Relaxed structures: Au5Ag5Sn2

In Au5Ag5Sn2, one Au atom in 15 (next to 7 Ag, 3 Au and 2 Sn) was replaced by Pd or Cd. All runs used one cell of 36 atoms, in which the atoms and the lattice relaxed.

Au5Ag5Sn2 (C2/m), relaxed in HSE12s:
{"group": "C2/m", "cell": {"a": 12.922, "b": 4.168, "c": 9.331, "beta": 117.78}, "sites": [["Ag", "2a", 0, 0, 0], ["Ag", "4i", 0.1711, 0, 0.5044], ["Ag", "4i", 0.2459, 0, 0.254], ["Au", "2d", 0, 0.5, 0.5], ["Au", "4i", 0.0811, 0.5, 0.2536], ["Au", "4i", 0.1678, 0.5, 0.011], ["Sn", "4i", 0.0856, 0, 0.758]]}

Pd substituting for Au (next to 7 Ag, 3 Au and 2 Sn) in Au5Ag5Sn2 (C2/m), 1 in 15, relaxed in r2SCAN:
36
Lattice="6.3963 6.227 -0.0213 -6.3963 6.227 0.0213 -4.2827 0 8.2665" pbc="T T T"
Ag -0.012 4.152 0.003
Ag -0.012 8.302 0.003
Au 2.087 2.083 0.076
Au 2.074 6.227 0.131
Au 2.087 10.371 0.076
Sn -2.14 4.143 1.995
Sn 4.262 6.227 1.982
Sn -2.14 8.311 1.995
Au -0.049 2.07 2.101
Ag 2.04 4.134 2.106
Ag -4.352 6.227 2.102
Au -0.044 6.227 2.115
Ag 2.04 8.32 2.106
Au -0.049 10.384 2.101
Au -2.142 2.085 4.143
Ag -4.327 4.176 4.109
Au -2.152 6.227 4.103
Ag 2.088 6.227 4.075
Ag -4.327 8.278 4.109
Au -2.142 10.369 4.143
Ag 0.03 4.144 4.179
Ag -6.331 6.227 4.218
Ag 0.03 8.31 4.179
Ag 0.078 6.227 6.14
Au -4.238 2.081 6.164
Ag -6.312 4.162 6.175
Pd -4.119 6.227 6.192
Ag -6.312 8.292 6.175
Au -4.238 10.373 6.164
Sn -2.203 4.209 6.25
Sn -8.52 6.227 6.295
Sn -2.203 8.245 6.25
Au -0.002 4.159 8.13
Au -6.317 6.227 8.146
Au -0.002 8.295 8.13
Ag 2.112 6.227 8.241

Pd substituting for Au (next to 7 Ag, 3 Au and 2 Sn) in Au5Ag5Sn2 (C2/m), 1 in 15, relaxed in PBEsol:
36
Lattice="6.2916 6.1723 0.0064 -6.2916 6.1723 -0.0064 -4.177 0 8.1797" pbc="T T T"
Ag -0.012 4.118 0.002
Ag -0.012 8.227 0.002
Au 2.061 2.067 0.064
Au 2.051 6.172 0.112
Au 2.061 10.277 0.064
Sn -2.097 4.108 1.99
Sn 4.202 6.172 2.006
Sn -2.097 8.237 1.99
Au -0.019 2.053 2.077
Ag 2.04 4.101 2.085
Ag -4.246 6.172 2.051
Au -0.016 6.172 2.088
Ag 2.04 8.243 2.085
Au -0.019 10.292 2.077
Au -2.087 2.064 4.1
Ag -4.235 4.136 4.059
Ag 0.045 4.109 4.138
Ag -6.211 6.172 4.147
Au -2.096 6.172 4.062
Ag 2.069 6.172 4.057
Ag -4.235 8.209 4.059
Ag 0.045 8.236 4.138
Au -2.087 10.28 4.1
Au -4.161 2.062 6.101
Ag -6.207 4.124 6.108
Pd -4.06 6.172 6.123
Ag 0.075 6.172 6.106
Ag -6.207 8.221 6.108
Au -4.161 10.283 6.101
Sn -2.138 4.169 6.173
Sn -8.356 6.172 6.184
Sn -2.138 8.175 6.173
Au 0.033 4.121 8.088
Au -6.195 6.172 8.075
Au 0.033 8.224 8.088
Ag 2.115 6.172 8.182

Pd substituting for Au (next to 7 Ag, 3 Au and 2 Sn) in Au5Ag5Sn2 (C2/m), 1 in 15, relaxed in HSE12s:
36
Lattice="6.3848 6.2757 -0.0165 -6.3848 6.2757 0.0165 -4.2686 0 8.2894" pbc="T T T"
Ag -0.013 4.189 0.004
Ag -0.013 8.363 0.004
Au -4.283 4.175 0.091
Au 2.096 6.276 0.127
Au -4.283 8.377 0.091
Sn -2.121 4.176 2.008
Sn 4.268 6.276 1.997
Sn -2.121 8.375 2.008
Au -0.056 2.086 2.095
Ag 2.056 4.168 2.104
Ag -4.328 6.276 2.099
Au -0.047 6.276 2.104
Ag 2.056 8.383 2.104
Au -0.056 10.465 2.095
Ag -4.308 4.206 4.119
Au -2.138 6.276 4.11
Ag 2.097 6.276 4.096
Ag -4.308 8.346 4.119
Au -2.133 2.1 4.155
Ag 0.025 4.178 4.188
Ag -6.334 6.276 4.217
Ag 0.025 8.374 4.188
Au -2.133 10.451 4.155
Au -4.215 2.101 6.191
Ag -6.318 4.192 6.199
Pd -4.093 6.276 6.215
Ag 0.064 6.276 6.169
Ag -6.318 8.36 6.199
Au -4.215 10.451 6.191
Sn -2.213 4.252 6.266
Sn -8.513 6.276 6.304
Sn -2.213 8.299 6.266
Au -0.009 4.19 8.162
Au -6.331 6.276 8.183
Au -0.009 8.361 8.162
Ag 2.116 6.276 8.265

Pd substituting for Au (next to 7 Ag, 3 Au and 2 Sn) in Au5Ag5Sn2 (C2/m), 1 in 15, relaxed in HSE06:
36
Lattice="6.372 6.2705 -0.0112 -6.372 6.2705 0.0112 -4.2534 0 8.2819" pbc="T T T"
Ag -0.013 4.184 0.003
Ag -0.013 8.357 0.003
Au -4.278 4.171 0.087
Au 2.088 6.271 0.129
Au -4.278 8.37 0.087
Sn -2.119 4.173 2.006
Sn 4.259 6.271 2
Sn -2.119 8.368 2.006
Au -0.052 2.085 2.097
Ag 2.055 4.164 2.105
Ag -4.315 6.271 2.094
Au -0.044 6.271 2.106
Ag 2.055 8.377 2.105
Au -0.052 10.456 2.097
Ag -4.297 4.203 4.112
Au -2.131 6.271 4.106
Ag 2.094 6.271 4.094
Ag -4.297 8.338 4.112
Au -2.126 2.099 4.151
Ag 0.03 4.174 4.187
Ag -6.315 6.271 4.212
Ag 0.03 8.367 4.187
Au -2.126 10.443 4.151
Au -4.204 2.097 6.183
Ag -6.301 4.188 6.191
Pd -4.085 6.271 6.206
Ag 0.066 6.271 6.167
Ag -6.301 8.353 6.191
Au -4.204 10.444 6.183
Sn -2.198 4.245 6.26
Sn -8.488 6.271 6.294
Sn -2.198 8.297 6.26
Au 0.001 4.187 8.158
Au -6.305 6.271 8.171
Au 0.001 8.354 8.158
Ag 2.118 6.271 8.264

Cd substituting for Au (next to 7 Ag, 3 Au and 2 Sn) in Au5Ag5Sn2 (C2/m), 1 in 15, relaxed in r2SCAN:
36
Lattice="6.5248 6.229 -0.0221 -6.5248 6.229 0.0221 -4.3689 0 8.1866" pbc="T T T"
Ag -6.515 6.229 0.033
Au 2.068 6.229 0.015
Au -4.399 4.176 0.125
Au -4.399 8.282 0.125
Sn 4.314 6.229 1.933
Sn -2.185 4.157 1.994
Ag 2.092 4.174 2.047
Sn -2.185 8.301 1.994
Ag 2.092 8.284 2.047
Au -0.021 2.08 2.091
Ag -4.436 6.229 2.135
Au -0.057 6.229 2.075
Au -0.021 10.378 2.091
Ag 2.109 6.229 4.028
Au -2.186 2.066 4.078
Ag -4.402 4.129 4.066
Ag 0.049 4.167 4.107
Ag -6.522 6.229 4.126
Ag -4.402 8.329 4.066
Ag 0.049 8.291 4.107
Au -2.186 10.392 4.078
Au -2.216 6.229 4.158
Au -4.329 2.069 6.097
Ag -6.464 4.135 6.107
Cd -4.423 6.229 6.113
Ag 0.079 6.229 6.095
Ag -6.464 8.323 6.107
Au -4.329 10.389 6.097
Sn -2.116 4.099 6.223
Sn -8.718 6.229 6.22
Sn -2.116 8.359 6.223
Au -6.46 2.074 8.125
Au -6.519 6.229 8.113
Au -6.46 10.384 8.125
Ag -4.361 4.13 8.18
Ag -4.361 8.328 8.18

Cd substituting for Au (next to 7 Ag, 3 Au and 2 Sn) in Au5Ag5Sn2 (C2/m), 1 in 15, relaxed in PBEsol:
36
Lattice="6.3879 6.1882 -0.004 -6.3879 6.1882 0.004 -4.2547 0 8.1272" pbc="T T T"
Ag -6.381 6.188 0.012
Au 2.055 6.188 0.011
Au -4.299 4.142 0.091
Au -4.299 8.235 0.091
Sn -2.131 4.129 1.996
Ag 2.076 4.142 2.036
Sn 4.235 6.188 1.957
Sn -2.131 8.247 1.996
Ag 2.076 8.234 2.036
Au -0.006 2.065 2.068
Ag -4.318 6.188 2.095
Au -0.023 6.188 2.053
Au -0.006 10.311 2.068
Ag -4.297 4.107 4.034
Ag 2.081 6.188 4.019
Ag -4.297 8.269 4.034
Au -2.132 2.052 4.051
Ag 0.058 4.135 4.081
Ag -6.373 6.188 4.079
Au -2.143 6.188 4.115
Ag 0.058 8.242 4.081
Au -2.132 10.324 4.051
Au -4.237 2.061 6.062
Ag -6.335 4.115 6.066
Sn -8.521 6.188 6.145
Cd -4.324 6.188 6.071
Ag 0.074 6.188 6.069
Ag -6.335 8.262 6.066
Au -4.237 10.316 6.062
Sn -2.063 4.079 6.154
Sn -2.063 8.297 6.154
Au -6.319 2.063 8.073
Ag -4.247 4.111 8.122
Au -6.372 6.188 8.077
Ag -4.247 8.265 8.122
Au -6.319 10.313 8.073

Cd substituting for Au (next to 7 Ag, 3 Au and 2 Sn) in Au5Ag5Sn2 (C2/m), 1 in 15, relaxed in HSE12s:
36
Lattice="6.5223 6.2568 -0.0202 -6.5223 6.2568 0.0202 -4.3647 0 8.2335" pbc="T T T"
Ag -6.514 6.257 0.029
Au 2.109 6.257 0.02
Au -4.38 4.191 0.12
Au -4.38 8.322 0.12
Sn -2.177 4.175 2.004
Sn 4.331 6.257 1.957
Sn -2.177 8.338 2.004
Au -0.038 2.087 2.09
Ag 2.106 4.191 2.059
Ag -4.419 6.257 2.138
Au -0.061 6.257 2.073
Ag 2.106 8.322 2.059
Au -0.038 10.426 2.09
Au -2.184 2.077 4.104
Ag -4.388 4.146 4.089
Ag 0.038 4.183 4.126
Ag -6.527 6.257 4.142
Ag 2.123 6.257 4.062
Ag 0.038 8.331 4.126
Ag -4.388 8.368 4.089
Au -2.184 10.436 4.104
Au -2.2 6.257 4.171
Au -4.315 2.081 6.145
Ag -6.478 4.153 6.148
Ag 0.065 6.257 6.135
Ag -6.478 8.36 6.148
Au -4.315 10.433 6.145
Cd -4.407 6.257 6.157
Sn -2.127 4.117 6.252
Sn -8.722 6.257 6.252
Sn -2.127 8.397 6.252
Au -6.481 2.083 8.172
Ag -4.355 4.15 8.232
Au -6.534 6.257 8.164
Ag -4.355 8.364 8.232
Au -6.481 10.431 8.172

Cd substituting for Au (next to 7 Ag, 3 Au and 2 Sn) in Au5Ag5Sn2 (C2/m), 1 in 15, relaxed in HSE06:
36
Lattice="6.5099 6.2528 -0.0162 -6.5099 6.2528 0.0162 -4.3514 0 8.2222" pbc="T T T"
Ag -6.501 6.253 0.024
Au 2.099 6.253 0.018
Au -4.375 4.189 0.118
Au -4.375 8.317 0.118
Sn -2.173 4.173 2.003
Sn 4.32 6.253 1.957
Sn -2.173 8.333 2.003
Au -0.033 2.086 2.089
Ag 2.106 4.189 2.057
Ag -4.408 6.253 2.134
Au -0.057 6.253 2.072
Ag 2.106 8.316 2.057
Au -0.033 10.419 2.089
Au -2.178 2.076 4.098
Ag -4.379 4.144 4.081
Ag 0.043 4.18 4.123
Ag -6.512 6.253 4.135
Ag 2.12 6.253 4.057
Ag 0.043 8.326 4.123
Ag -4.379 8.362 4.081
Au -2.178 10.43 4.098
Au -2.194 6.253 4.167
Au -4.305 2.08 6.135
Ag -6.464 4.153 6.138
Cd -4.399 6.253 6.146
Ag 0.067 6.253 6.129
Ag -6.464 8.353 6.138
Au -4.305 10.425 6.135
Sn -2.116 4.114 6.243
Sn -8.7 6.253 6.239
Sn -2.116 8.391 6.243
Au -6.458 2.083 8.159
Ag -4.341 4.149 8.219
Au -6.515 6.253 8.155
Ag -4.341 8.357 8.219
Au -6.458 10.423 8.159
